Crystal record: HfGe2NbO8 (C222)

HfGe2NbO8 was built from HfZr2TiO8 (C222; itself made from TiO2 by substitution) by replacing Zr by Ge, then replacing Ti by Nb.

VASP relaxed the cell in PBE, with PBE PAW potentials (O, Ge_d, Nb_sv, Hf_pv), a 520 eV cutoff, Gaussian smearing of 0.1 eV. A copy was also relaxed with the machine-learned potential MACE-MPA-0.

Computing times, on virtual CPUs of a shared server
Method | k-points | One run
PBE (VASP) | 7×7×6 | 2.3 min on 4 CPUs
MACE-MPA-0 | n/a | under 1 s on 1 CPU
One run is the wall time to compute the 12-atom cell from scratch, at fixed geometry with those k-points, plus any analysis of its bands, orbitals and charges, which differs between methods.

The density of states is a broadened average over interpolated bands, and can be 20% or more from the value at the Fermi level itself.

data_HfGe2NbO8
_symmetry_space_group_name_H-M 'C222'
_symmetry_Int_Tables_number 21
_cell_length_a 5.498
_cell_length_b 10.211
_cell_length_c 5.498
_cell_angle_alpha 90
_cell_angle_beta 90
_cell_angle_gamma 90
loop_
_atom_site_label
_atom_site_fract_x
_atom_site_fract_y
_atom_site_fract_z
O1 0 0.2915 0.5
O2 0.2552 0.5484 0.2439
O3 0 0.2038 0
Nb1 0 0 0
Ge1 0.25 0.25 0.7471
Hf1 0 0.5 0.5

Property | PBE | MACE-MPA-0
Formation energy (eV/atom) | −2.237 | n/a
Volume per atom (Å³) | 12.86 | 12.77
Bulk modulus (GPa) | n/a | 135
Density of states within 0.4 eV of E_F (states/eV per atom) | 0.24 | n/a

It has no band gap in PBE, and the states at the Fermi level are mainly O p, Ge s and Nb d.

At 0 K, MACE-MPA-0 finds no imaginary vibration at the zone centre.